Relaxed structures: Mg2PtAg

In Mg2PtAg, every Mg atom was replaced by Zn, Cd or In. Each began in the structure of Mg2PtAg, and the atoms and the lattice relaxed within its symmetry.

Mg2PtAg (P4/mmm), relaxed in r2SCAN (our DFT code):
{"group": "P4/mmm", "cell": {"a": 4.593, "c": 3.137}, "sites": [["Ag", "1d", 0.5, 0.5, 0.5], ["Mg", "2f", 0, 0.5, 0], ["Pt", "1b", 0, 0, 0.5]]}

Mg2PtAg (P4/mmm), relaxed in PBEsol (our DFT code):
{"group": "P4/mmm", "cell": {"a": 4.583, "c": 3.114}, "sites": [["Ag", "1d", 0.5, 0.5, 0.5], ["Mg", "2f", 0, 0.5, 0], ["Pt", "1b", 0, 0, 0.5]]}

Mg2PtAg (P4/mmm), relaxed in SCAN+rVV10 (VASP):
{"group": "P4/mmm", "cell": {"a": 4.577, "c": 3.031}, "sites": [["Ag", "1d", 0.5, 0.5, 0.5], ["Mg", "2f", 0, 0.5, 0], ["Pt", "1b", 0, 0, 0.5]]}

Zn2PtAg (P4/mmm), unstable to distortion according to a learned potential, relaxed in r2SCAN (our DFT code):
{"group": "P4/mmm", "cell": {"a": 4.532, "c": 2.869}, "sites": [["Ag", "1d", 0.5, 0.5, 0.5], ["Pt", "1b", 0, 0, 0.5], ["Zn", "2f", 0, 0.5, 0]]}

Zn2PtAg (P4/mmm), unstable to distortion according to a learned potential, relaxed in PBEsol (our DFT code):
{"group": "P4/mmm", "cell": {"a": 4.509, "c": 2.849}, "sites": [["Ag", "1d", 0.5, 0.5, 0.5], ["Pt", "1b", 0, 0, 0.5], ["Zn", "2f", 0, 0.5, 0]]}

Zn2PtAg (P4/mmm), unstable to distortion according to a learned potential, relaxed in SCAN+rVV10 (VASP):
{"group": "P4/mmm", "cell": {"a": 4.499, "c": 2.825}, "sites": [["Ag", "1d", 0.5, 0.5, 0.5], ["Pt", "1b", 0, 0, 0.5], ["Zn", "2f", 0, 0.5, 0]]}

Cd2PtAg (P4/mmm), unstable to distortion according to a learned potential, relaxed in r2SCAN (our DFT code):
{"group": "P4/mmm", "cell": {"a": 4.85, "c": 3.027}, "sites": [["Ag", "1d", 0.5, 0.5, 0.5], ["Cd", "2f", 0, 0.5, 0], ["Pt", "1b", 0, 0, 0.5]]}

Cd2PtAg (P4/mmm), unstable to distortion according to a learned potential, relaxed in PBEsol (our DFT code):
{"group": "P4/mmm", "cell": {"a": 4.816, "c": 2.99}, "sites": [["Ag", "1d", 0.5, 0.5, 0.5], ["Cd", "2f", 0, 0.5, 0], ["Pt", "1b", 0, 0, 0.5]]}

Cd2PtAg (P4/mmm), unstable to distortion according to a learned potential, relaxed in SCAN+rVV10 (VASP):
{"group": "P4/mmm", "cell": {"a": 4.835, "c": 2.973}, "sites": [["Ag", "1d", 0.5, 0.5, 0.5], ["Cd", "2f", 0, 0.5, 0], ["Pt", "1b", 0, 0, 0.5]]}

In2PtAg (P4/mmm), relaxed in PBEsol (our DFT code):
{"group": "P4/mmm", "cell": {"a": 4.465, "c": 3.665}, "sites": [["Ag", "1d", 0.5, 0.5, 0.5], ["In", "2f", 0, 0.5, 0], ["Pt", "1b", 0, 0, 0.5]]}

In2PtAg (P4/mmm), relaxed in SCAN+rVV10 (VASP):
{"group": "P4/mmm", "cell": {"a": 4.438, "c": 3.678}, "sites": [["Ag", "1d", 0.5, 0.5, 0.5], ["In", "2f", 0, 0.5, 0], ["Pt", "1b", 0, 0, 0.5]]}

Cd2PtAg (P4/mmm), held on the lattice of Mg2PtAg, relaxed in r2SCAN (our DFT code):
{"group": "P4/mmm", "cell": {"a": 4.593, "c": 3.137}, "sites": [["Ag", "1d", 0.5, 0.5, 0.5], ["Cd", "2f", 0, 0.5, 0], ["Pt", "1b", 0, 0, 0.5]]}

Cd2PtAg (P4/mmm), held on the lattice of Mg2PtAg, relaxed in PBEsol (our DFT code):
{"group": "P4/mmm", "cell": {"a": 4.583, "c": 3.114}, "sites": [["Ag", "1d", 0.5, 0.5, 0.5], ["Cd", "2f", 0, 0.5, 0], ["Pt", "1b", 0, 0, 0.5]]}

Cd2PtAg (P4/mmm), held on the lattice of Mg2PtAg, relaxed in SCAN+rVV10 (VASP):
{"group": "P4/mmm", "cell": {"a": 4.577, "c": 3.032}, "sites": [["Ag", "1d", 0.5, 0.5, 0.5], ["Cd", "2f", 0, 0.5, 0], ["Pt", "1b", 0, 0, 0.5]]}
